Crystal record: MgCd4BeS3Te3 (Cm)

MgCd4BeS3Te3 was derived from Cd5ZnS3Te3 (Cm; itself made from CdS by substitution) by replacing Zn by Be, then replacing 20% of the Cd by Mg in an ordered pattern.

The geometry is from r2SCAN (VASP, 450 eV cutoff) under symmetry constraints. Single-point runs followed with the hybrid HSE06 (VASP). Values from PBEsol (VASP) follow a separate relaxation.

Computing times, on virtual CPUs of a shared Intel Xeon server
Method | k-points | One run
r2SCAN (VASP) | 6×6×3 | not given
PBEsol (VASP) | 6×6×3 | not given
rSCAN (GPAW) | 6×6×3 | 24 min on 8 CPUs
r2SCAN50 (VASP) | 3×3×2 | not given
HSE06 (VASP) | 3×3×2 | not given
One run is the wall time to compute the 12-atom cell from scratch, at fixed geometry with those k-points, plus any analysis of its bands, orbitals and charges, which differs between methods.

Spin-orbit coupling is left out of the properties listed below, though the crystal holds Te. The formation energy's elemental references include the S8 molecule. Optical values are for the mean permittivity over polarisations, from direct transitions, broadened by 0.1 eV or more, and lack excitons, local fields and phonons. They have a k-mesh of their own (8×8×4), which can leave them a few per cent off. For HSE06 they come from the transitions of r2SCAN, all moved by the difference between the direct gaps, which can jump by a few tenths of an eV where that gap changes its k-point or its bands. The onset of absorption is not the band gap. In tests on known crystals, it was typically 23% too low in PBEsol and 8% too low in r2SCAN, but 9% too high with the hybrid HSE06.

Method | Band gap (eV) | Formation energy (eV/atom) | Volume per atom (Å³) | Onset of strong absorption (10 per μm), in eV
r2SCAN | 1.41 | −0.766 | 27.34 | 3.13
HSE06 | 1.83 | n/a | n/a | 3.42
PBEsol | 0.93 | −0.590 | 26.65 | 2.69

In r2SCAN the gap is nearly direct; the valence edge is mainly Te p; the conduction edge is mainly Cd s and S s. r2SCAN50 typically makes a semiconductor's gap 2.2 eV too wide. The hybrid r2SCAN50 in the program VASP disagrees on the band gap, giving 4.14 eV. AK13 in the program VASP disagrees on the band gap, giving 2.29 eV.

The crystal is monoclinic (Cm). Its primitive cell in fractional coordinates:
a, b, c = 4.279, 8.274, 9.933 Å; α, β, γ = 104.52°, 90°, 104.98°
S 0.9908 0.9816 0.3739
S 0.9442 0.8883 0.7143
S 0.5862 0.1724 0.0772
Be 0.0371 0.0742 0.5942
Mg 0.4148 0.8296 0.2953
Cd 0.1031 0.2061 0.226
Cd 0.7811 0.5622 0.5791
Cd 0.7091 0.4181 0.9558
Cd 0.4556 0.9111 0.8619
Te 0.2705 0.541 0.3975
Te 0.6265 0.2531 0.6664
Te 0.3272 0.6543 0.0122